Crystal record: ErAuAg (I4mm)

This crystal was built from ScAuAg (I4mm) by replacing Sc by Hf, then replacing Hf by Er.

PBEsol: plane-wave DFT (our DFT code), gave the structure
HSE06: hybrid DFT (our DFT code), at the PBEsol geometry

Computing times, on virtual CPUs of a shared AMD EPYC server
Method | k-points | One run
PBEsol (our DFT code) | 12×12×12 | 2.9 min on 1 CPU
r2SCAN (VASP) | 12×12×12 | not given
HISS (our DFT code) | 10×10×10 | 3.9 min on 12 CPUs
HSE06 (our DFT code) | 10×10×10 | 2.7 min on 12 CPUs
One run is the wall time to compute the 3-atom cell from scratch, at fixed geometry with those k-points, plus any analysis of its bands, orbitals and charges, which differs between methods.

PBEsol: Without U the 4f levels lie too near the Fermi level. HSE06: An open 4f shell can settle in one of several states, which need not be the lowest. HSE06 tends to make a metal's bands too wide and its moments too large, so a GGA is often nearer to measurement. The density of states is a broadened average over interpolated bands, and can be 20% or more from the value at the Fermi level itself. Bulk ErAuAg was computed with parallel spins. At its relaxed geometry under PBEsol, the lower of two antiparallel starts ends within 15 meV per magnetic atom, so the true order is left open.

{"space_group": "I4mm (No. 107)", "abc_angstrom": [3.668, 3.668, 9.049], "angles": [90, 90, 90], "sites": [["Er", "2a", 0, 0, 0.0008], ["Ag", "2a", 0, 0, 0.6754], ["Au", "2a", 0, 0, 0.3375]]}

At 0 K, the machine-learned potential MACE-MPA-0 finds no imaginary vibration in a supercell of 24 atoms.

Method | Formation energy (eV/atom) | Spin moment per atom (μB) | Volume per atom (Å³) | Density of states at E_F (states/eV per atom)
PBEsol | −0.601 | 0.85 | 20.29 | 2.56
HSE06 | n/a | 1.01 | n/a | 0.30

It has no band gap in PBEsol, and the states at the Fermi level are mainly Er f. It has none in HISS or HSE06 either. All-electron WC in the program FLEUR disagrees on the density of states at E_F, giving 6.15 states/eV per atom. r2SCAN in the program VASP disagrees on the formation energy, giving −0.778 eV/atom. OFR2 in the program VASP has no result, as it failed a test of convergence.